Relaxed structures: ScSeS

One point defect at a time was put into ScSeS: S vacancy; Sc vacancy; Se vacancy. The perfect cell has 36 atoms. Its lattice was held, and the atoms relaxed.

ScSeS (P-1), relaxed in r2SCAN:
{"group": "P-1", "cell": {"a": 3.893, "b": 5.169, "c": 6.981, "alpha": 70.23, "beta": 77.37, "gamma": 87.77}, "sites": [["S", "2i", 0.2044, 0.7187, 0.0765], ["Sc", "2i", 0.2075, 0.1738, 0.1787], ["Se", "2i", 0.3936, 0.7742, 0.5253]]}

ScSeS (P-1), relaxed in PBEsol:
{"group": "P-1", "cell": {"a": 3.819, "b": 5.086, "c": 6.89, "alpha": 70.14, "beta": 76.93, "gamma": 87.75}, "sites": [["S", "2i", 0.2023, 0.7173, 0.0787], ["Sc", "2i", 0.2043, 0.1706, 0.1823], ["Se", "2i", 0.4048, 0.7641, 0.5226]]}

A neutral S vacancy in ScSeS (P-1), 36-atom cell, relaxed in r2SCAN:
35
Lattice="6.2721 -2.3048 -6.3992 -7.9893 -5.1634 -0.0161 -1.1094 8.0283 -6.4124" pbc="T T T"
Sc -1.788 1.586 -11.45
Se -3.762 2.989 -9.757
Se 4.052 2.964 -9.766
Se 0.013 2.923 -9.682
Se -4.176 0.43 -9.586
Se 3.336 0.466 -9.497
Se -0.403 0.362 -9.439
Sc -2.904 -3.703 -7.702
Sc -6.259 1.502 -7.708
Sc -2.343 1.718 -7.731
Sc 1.399 1.524 -7.632
S 1.738 4.133 -6.913
S -2.153 4.197 -6.887
S 1.409 -1.11 -6.753
S 5.444 -0.937 -6.758
S -2.167 -1.416 -6.711
S -6.219 4.367 -6.73
S -4.265 1.59 -6.107
S 3.376 -3.55 -6.042
S -8.152 1.54 -6.024
S -4.681 -3.619 -5.94
S -0.481 1.657 -5.922
Sc -4.234 -1.029 -5.305
Sc -4.106 4.252 -5.278
Sc 3.456 -1.023 -5.164
Sc -0.153 4.203 -5.206
Sc -0.38 -0.702 -5.065
Se -6.227 0.066 -3.413
Se -2.945 -2.431 -3.166
Se 0.886 -2.439 -3.193
Se -2.568 0.135 -3.233
Se 1.369 0.162 -3.133
Se -6.958 -2.303 -2.912
Sc -4.677 -1.268 -1.467
Sc -0.96 -1.267 -1.324

A neutral S vacancy in ScSeS (P-1), 36-atom cell, relaxed in PBEsol:
35
Lattice="6.1219 -2.2733 -6.274 -7.8378 -5.0814 -0.059 -1.116 7.8901 -6.3092" pbc="T T T"
Sc -1.845 1.552 -11.275
Se -3.75 2.916 -9.582
Se 0.015 2.885 -9.568
Se 3.924 2.909 -9.597
Se -4.134 0.372 -9.451
Se -0.398 0.342 -9.318
Se 3.239 0.434 -9.322
Sc -2.872 -3.621 -7.597
Sc -6.144 1.551 -7.628
Sc -2.328 1.588 -7.59
Sc 1.351 1.519 -7.5
S -2.125 4.098 -6.814
S 1.674 4.073 -6.818
S -2.205 -1.272 -6.718
S 1.327 -1.102 -6.664
S -6.133 4.254 -6.706
S 5.277 -0.929 -6.631
S -4.229 1.558 -5.968
S 3.283 -3.516 -5.928
S -8.02 1.5 -5.941
S -4.617 -3.568 -5.828
S -0.5 1.604 -5.784
Sc -4.215 -1.016 -5.224
Sc -4.073 4.137 -5.205
Sc -0.188 4.106 -5.108
Sc 3.295 -1.044 -5.014
Sc -0.46 -0.75 -4.971
Se -6.13 0.097 -3.383
Se -2.814 -2.418 -3.184
Se 0.944 -2.409 -3.171
Se -2.548 0.156 -3.172
Se 1.283 0.193 -3.071
Se -6.83 -2.293 -2.908
Sc -4.559 -1.235 -1.506
Sc -0.909 -1.232 -1.323

A neutral Sc vacancy in ScSeS (P-1), 36-atom cell, relaxed in r2SCAN:
35
Lattice="6.2721 -2.3048 -6.3992 -7.9893 -5.1634 -0.0161 -1.1094 8.0283 -6.4124" pbc="T T T"
Se -3.51 2.811 -10.092
Se 0.389 2.749 -9.815
Se 4.258 2.752 -9.838
Se 3.336 0.619 -9.371
Se -0.565 0.674 -9.362
Se -4.434 0.788 -9.351
Sc -2.643 -3.647 -7.501
Sc -2.427 1.568 -7.527
Sc 1.42 1.555 -7.535
Sc -6.414 1.673 -7.461
Sc 1.179 -3.667 -7.445
S -2.375 -1.009 -6.963
S 1.537 -1.035 -6.968
S 5.357 -1.038 -6.979
S -2.162 4.118 -6.975
S -5.95 4.152 -7.042
S 1.768 4.163 -6.969
S -4.586 -3.554 -5.893
S -8.284 1.529 -5.86
S -4.364 1.578 -5.859
S -0.476 1.594 -5.867
S 3.224 -3.572 -5.836
S -0.705 -3.512 -5.844
Sc -4.112 4.156 -5.358
Sc -4.274 -1.005 -5.307
Sc -0.367 -1.024 -5.329
Sc 3.532 -0.977 -5.333
Sc -0.162 4.189 -5.334
Se -2.26 -0.168 -3.439
Se -6.15 -0.092 -3.432
Se 1.608 -0.05 -3.429
Se -7.026 -2.26 -2.967
Se 0.758 -2.224 -2.974
Se -3.169 -2.318 -2.927
Sc -1.11 -1.293 -1.056

A neutral Sc vacancy in ScSeS (P-1), 36-atom cell, relaxed in PBEsol:
35
Lattice="6.1219 -2.2733 -6.274 -7.8378 -5.0814 -0.059 -1.116 7.8901 -6.3092" pbc="T T T"
Se 0.29 2.734 -9.669
Se 4.096 2.744 -9.655
Se -4.37 0.728 -9.263
Se 3.253 0.542 -9.223
Se -0.572 0.581 -9.238
Sc -2.413 1.545 -7.458
Sc -2.651 -3.588 -7.425
Sc 1.351 1.53 -7.447
Sc -6.318 1.619 -7.411
Sc 1.105 -3.591 -7.342
S -5.84 4.078 -6.992
S -2.35 -1.008 -6.873
S 1.477 -1.029 -6.852
S -2.13 4.052 -6.883
S 1.723 4.09 -6.862
S 5.25 -1.024 -6.831
S -4.555 -3.508 -5.81
S -8.151 1.518 -5.791
S -4.308 1.541 -5.78
S -0.512 1.559 -5.768
S -0.76 -3.491 -5.721
S 3.118 -3.524 -5.729
Sc -4.039 4.078 -5.257
Sc -4.219 -1.005 -5.206
Sc -0.39 -1.007 -5.204
Sc 3.428 -0.976 -5.2
Sc -0.175 4.108 -5.222
Se -2.323 -5.092 -3.686
Se -2.259 -0.113 -3.364
Se -6.074 -0.03 -3.372
Se 1.523 0.008 -3.344
Se -6.893 -2.274 -2.98
Se -3.104 -2.343 -2.882
Se 0.765 -2.252 -2.949
Sc -1.088 -1.269 -1.074

A neutral Se vacancy in ScSeS (P-1), 36-atom cell, relaxed in r2SCAN:
35
Lattice="6.2721 -2.3048 -6.3992 -7.9893 -5.1634 -0.0161 -1.1094 8.0283 -6.4124" pbc="T T T"
Sc -1.712 1.92 -11.688
Se 4.213 2.844 -9.799
Se -3.65 2.866 -9.787
Se 0.37 2.898 -9.824
Se -0.537 0.721 -9.464
Se -4.373 0.607 -9.44
Se 3.352 0.642 -9.428
Sc 1.287 -3.598 -7.556
Sc -2.426 1.615 -7.575
Sc -2.628 -3.587 -7.537
Sc -6.269 1.559 -7.519
Sc 1.484 1.59 -7.549
S -6.074 4.156 -6.955
S -2.119 4.203 -6.965
S -2.391 -1.001 -6.944
S 1.524 -0.986 -6.916
S 1.741 4.17 -6.913
S 5.382 -0.994 -6.849
S 3.291 -3.549 -5.966
S -4.578 -3.576 -5.879
S -0.623 -3.529 -5.889
S -8.221 1.613 -5.927
S -4.307 1.628 -5.899
S -0.449 1.62 -5.914
Sc -4.272 -0.988 -5.268
Sc -0.429 -0.932 -5.325
Sc -4.069 4.215 -5.306
Sc -0.192 4.2 -5.278
Sc 3.421 -1.017 -5.189
Se -6.161 -0.093 -3.38
Se -2.325 0.02 -3.404
Se 1.2 -1.117 -3.207
Se -3.047 -2.239 -3.057
Se -7.066 -2.27 -3.019
Sc -1.019 -1.221 -1.226

A neutral Se vacancy in ScSeS (P-1), 36-atom cell, relaxed in PBEsol:
35
Lattice="6.1219 -2.2733 -6.274 -7.8378 -5.0814 -0.059 -1.116 7.8901 -6.3092" pbc="T T T"
Sc -1.74 1.86 -11.493
Se 4.056 2.847 -9.604
Se -3.659 2.852 -9.635
Se 0.281 2.864 -9.644
Se -4.3 0.517 -9.335
Se -0.533 0.625 -9.336
Se 3.275 0.562 -9.287
Sc -2.604 -3.527 -7.463
Sc 1.234 -3.532 -7.458
Sc -2.398 1.585 -7.497
Sc -6.156 1.532 -7.44
Sc 1.428 1.555 -7.443
S -2.388 -0.986 -6.866
S -5.983 4.084 -6.883
S -2.11 4.132 -6.876
S 1.465 -0.979 -6.816
S 1.682 4.093 -6.807
S 5.259 -0.982 -6.745
S -8.094 1.58 -5.86
S -4.519 -3.532 -5.8
S -0.646 -3.483 -5.794
S 3.188 -3.5 -5.836
S -4.241 1.586 -5.81
S -0.473 1.589 -5.81
Sc -4.231 -0.985 -5.179
Sc -0.473 -0.932 -5.236
Sc -4.025 4.128 -5.213
Sc -0.219 4.127 -5.174
Sc 3.335 -1.007 -5.08
Se -6.096 -0.024 -3.339
Se -2.329 0.083 -3.341
Se 1.162 -1.104 -3.154
Se -6.91 -2.264 -3.032
Se -2.969 -2.252 -3.041
Sc -1.01 -1.201 -1.228
